Relaxed structures: Zr3Ga2

Films of Zr3Ga2 with (100) faces were cut to different thicknesses. Each has the bulk's composition, and bare surfaces. The in-plane lattice was held at the bulk's, and all atoms relaxed.

Zr3Ga2 (P4/mbm), relaxed in PBEsol (GPAW):
{"group": "P4/mbm", "cell": {"a": 7.288, "c": 3.648}, "sites": [["Ga", "4g", 0.1235, 0.3765, 0], ["Zr", "2a", 0, 0, 0], ["Zr", "4h", 0.1765, 0.6765, 0.5]]}

The (100) surface of Zr3Ga2 (P4/mbm), 3.6 Å film, relaxed in PBEsol (GPAW):
5
Lattice="7.2884 0 0 0 3.6474 0 0 0 15.5731" pbc="T T F"
Ga 0.777 0 6.699
Zr 5.827 1.824 6.885
Zr 3.644 0 7.787
Zr 1.461 1.824 8.688
Ga 6.512 0 8.874

The (100) surface of Zr3Ga2 (P4/mbm), 7.3 Å film, relaxed in PBEsol (GPAW):
10
Lattice="7.2884 0 0 0 3.6474 0 0 0 19.2174" pbc="T T F"
Zr 5.988 1.824 6.704
Ga 0.853 0 6.82
Zr 3.689 0 7.77
Ga 6.404 0 8.769
Zr 1.287 1.824 9.045
Zr 4.931 1.824 10.172
Ga 2.76 0 10.448
Zr 0.045 0 11.447
Ga 4.498 0 12.397
Zr 2.344 1.824 12.513

The (100) surface of Zr3Ga2 (P4/mbm), 10.9 Å film, relaxed in PBEsol (GPAW):
15
Lattice="7.2884 0 0 0 3.6474 0 0 0 22.8618" pbc="T T F"
Zr 5.921 1.824 6.678
Ga 0.792 0 6.815
Zr 3.637 0 7.808
Ga 6.367 0 8.754
Zr 1.266 1.824 9.032
Zr 4.894 1.824 10.138
Ga 2.721 0 10.532
Zr 0 0 11.431
Ga 4.567 0 12.33
Zr 2.395 1.824 12.724
Zr 6.023 1.824 13.83
Ga 0.921 0 14.108
Zr 3.652 0 15.053
Ga 6.497 0 16.047
Zr 1.367 1.824 16.184
